Relaxed structures: AgCu6In

In AgCu6In, every Ag atom was replaced by Li or Cd. Each began in the structure of AgCu6In, and the atoms and the lattice relaxed within its symmetry.

AgCu6In (P-6m2), relaxed in optB86b-vdW (VASP):
{"group": "P-6m2", "cell": {"a": 5.383, "c": 4.325}, "sites": [["Ag", "1a", 0, 0, 0], ["Cu", "3j", 0.5092, 0.0184, 0], ["Cu", "3k", 0.347, 0.1735, 0.5], ["In", "1d", "1/3", "2/3", 0.5]]}

AgCu6In (P-6m2), relaxed in r2SCAN-L (VASP):
{"group": "P-6m2", "cell": {"a": 5.412, "c": 4.338}, "sites": [["Ag", "1a", 0, 0, 0], ["Cu", "3j", 0.5096, 0.0193, 0], ["Cu", "3k", 0.3489, 0.1744, 0.5], ["In", "1d", "1/3", "2/3", 0.5]]}

AgCu6In (P-6m2), relaxed in r2SCAN+D3(BJ) (GPAW):
{"group": "P-6m2", "cell": {"a": 5.325, "c": 4.287}, "sites": [["Ag", "1a", 0, 0, 0], ["Cu", "3j", 0.5085, 0.017, 0], ["Cu", "3k", 0.3468, 0.1734, 0.5], ["In", "1d", "1/3", "2/3", 0.5]]}

AgCu6In (P-6m2), relaxed in HSE06 (our DFT code):
{"group": "P-6m2", "cell": {"a": 5.396, "c": 4.404}, "sites": [["Ag", "1a", 0, 0, 0], ["Cu", "3j", 0.5077, 0.0154, 0], ["Cu", "3k", 0.3465, 0.1733, 0.5], ["In", "1d", "1/3", "2/3", 0.5]]}

AgCu6In (P-6m2), relaxed in LDA (SIESTA):
{"group": "P-6m2", "cell": {"a": 5.276, "c": 4.233}, "sites": [["Ag", "1a", 0, 0, 0], ["Cu", "3j", 0.5102, 0.0204, 0], ["Cu", "3k", 0.3478, 0.1739, 0.5], ["In", "1d", "1/3", "2/3", 0.5]]}

LiCu6In (P-6m2), relaxed in PBEsol (our DFT code):
{"group": "P-6m2", "cell": {"a": 5.256, "c": 4.251}, "sites": [["Cu", "3j", 0.5088, 0.0176, 0], ["Cu", "3k", 0.3381, 0.1691, 0.5], ["In", "1d", "1/3", "2/3", 0.5], ["Li", "1a", 0, 0, 0]]}

LiCu6In (P-6m2), relaxed in r2SCAN-L (VASP):
{"group": "P-6m2", "cell": {"a": 5.322, "c": 4.304}, "sites": [["Cu", "3j", 0.5091, 0.0182, 0], ["Cu", "3k", 0.3383, 0.1691, 0.5], ["In", "1d", "1/3", "2/3", 0.5], ["Li", "1a", 0, 0, 0]]}

LiCu6In (P-6m2), relaxed in HSE06 (our DFT code):
{"group": "P-6m2", "cell": {"a": 5.338, "c": 4.354}, "sites": [["Cu", "3j", 0.5079, 0.0157, 0], ["Cu", "3k", 0.3401, 0.1701, 0.5], ["In", "1d", "1/3", "2/3", 0.5], ["Li", "1a", 0, 0, 0]]}

CdCu6In (P-6m2), relaxed in optB86b-vdW (VASP):
{"group": "P-6m2", "cell": {"a": 5.424, "c": 4.364}, "sites": [["Cd", "1a", 0, 0, 0], ["Cu", "3j", 0.5092, 0.0185, 0], ["Cu", "3k", 0.3518, 0.1759, 0.5], ["In", "1d", "1/3", "2/3", 0.5]]}

CdCu6In (P-6m2), relaxed in r2SCAN-L (VASP):
{"group": "P-6m2", "cell": {"a": 5.447, "c": 4.374}, "sites": [["Cd", "1a", 0, 0, 0], ["Cu", "3j", 0.5096, 0.0192, 0], ["Cu", "3k", 0.3532, 0.1766, 0.5], ["In", "1d", "1/3", "2/3", 0.5]]}

CdCu6In (P-6m2), relaxed in r2SCAN+D3(BJ) (GPAW):
{"group": "P-6m2", "cell": {"a": 5.357, "c": 4.316}, "sites": [["Cd", "1a", 0, 0, 0], ["Cu", "3j", 0.5086, 0.0171, 0], ["Cu", "3k", 0.3503, 0.1751, 0.5], ["In", "1d", "1/3", "2/3", 0.5]]}

CdCu6In (P-6m2), relaxed in HSE06 (our DFT code):
{"group": "P-6m2", "cell": {"a": 5.465, "c": 4.389}, "sites": [["Cd", "1a", 0, 0, 0], ["Cu", "3j", 0.5082, 0.0164, 0], ["Cu", "3k", 0.3517, 0.1758, 0.5], ["In", "1d", "1/3", "2/3", 0.5]]}

CdCu6In (P-6m2), relaxed in LDA (SIESTA):
{"group": "P-6m2", "cell": {"a": 5.321, "c": 4.252}, "sites": [["Cd", "1a", 0, 0, 0], ["Cu", "3j", 0.5108, 0.0215, 0], ["Cu", "3k", 0.3524, 0.1762, 0.5], ["In", "1d", "1/3", "2/3", 0.5]]}
